Li4OBrI (I4mm)

This crystal was derived from Na4OBrI (I4mm) by replacing Na by Li.

How was it computed?
Our DFT code relaxed the cell in HSE06, with our DFT code's soft PAW datasets, plane waves to 420 eV, Gaussian smearing of 0.1 eV. That geometry also served for TASK (VASP). A copy was also relaxed with r2SCAN (our DFT code) and the machine-learned potential SevenNet-l3i5.

Computing times, on virtual CPUs of a shared AMD EPYC server
Method | k-points | One run
HSE06 (our DFT code) | 9×9×9 | 40 s on 8 CPUs
HSE06 (VASP) | 4×4×4 | not given
r2SCAN (our DFT code) | 9×9×9 | 56 s on 1 CPU
TASK (VASP) | 9×9×9 | not given
HISS (our DFT code) | 5×5×5 | 48 s on 2 CPUs
HSE06+BSE (VASP) | 7×7×7 | not given
SevenNet-l3i5 | n/a | under 1 s on 1 CPU
One run is the wall time to compute the 7-atom cell from scratch, at fixed geometry with those k-points, plus any analysis of its bands, orbitals and charges, which differs between methods. Semilocal runs correct the energies, forces and stresses of HSE06 (VASP) for a coarse k-mesh, and a single run's time leaves them out. The time of a method with +BSE in its name includes its semilocal bands and screening, but not the run whose gap it borrows.

Spin-orbit coupling is left out of the properties listed below, though the crystal holds I. The formation energy's elemental references include the Br2 molecule and the I2 molecule. TASK is a meta-GGA for band gaps, whose exchange depends strongly on the kinetic energy density, with LDA correlation.

Where are the atoms?
The crystal is tetragonal (I4mm). Its primitive cell in extended XYZ format, in Å:
7
Lattice="-3.9745 0 0 0 3.9745 0 1.9872 -1.9872 -7.5847" pbc="T T T"
O -1.987 1.987 -5.413
Li -1.987 1.987 -7.282
Li -1.987 1.987 -3.576
Li -1.987 0 -5.451
Li 0 1.987 -5.451
Br 0 0 -7.419
I 0 0 -2.948

What does the calculation predict?
Property | Method and value
Band gap (eV) | HSE06 gives 5.36, r2SCAN gives 5.18, TASK gives 6.85
Formation energy (eV/atom) | HSE06 gives −1.683, r2SCAN gives −1.777, SevenNet-l3i5 gives −1.598
Volume per atom (Å³) | HSE06 gives 17.12, r2SCAN gives 17.06, SevenNet-l3i5 gives 18.87
Bulk modulus (GPa) | SevenNet-l3i5 gives 11
Harmonic-mean electron mass (m_e) | r2SCAN gives 0.438, TASK gives 1.069
Harmonic-mean hole mass (m_e) | r2SCAN gives 2.46, TASK gives 2.40
Shear modulus (GPa) | SevenNet-l3i5 gives 9

In HSE06 the gap is indirect; the valence edge is mainly I p; the conduction edge is mainly I s, Br s and Li s. Excitons were added by the Bethe-Salpeter equation (HSE06+BSE, in VASP), on r2SCAN bands moved rigidly to the gap of HSE06. In tests, such excitons' binding energies lay 10 to 90% above those of published calculations. The ions are held still. In a polar crystal their screening weakens the real binding, at times severalfold if it is well under 1 eV. The equation's k-mesh and limited bands can put its refractive index 5% off, or 10% near the absorption edge. HSE06's gap is often 1 to 3 eV too narrow in a wide-gap crystal, and about 1 eV in a thin film, which puts the excitons too low by as much, and an index up to 15% too high. In HSE06+BSE, the lowest direct exciton's binding energy is 0.60 eV, the lowest bright exciton's energy is 4.86 eV and the mean refractive index at 589 nm is 2.09. The binding energy counts from the smallest direct gap, and that exciton is bright.

What is known of its stability?
At 0 K, PBEsol in our DFT code finds no imaginary vibration at the zone centre.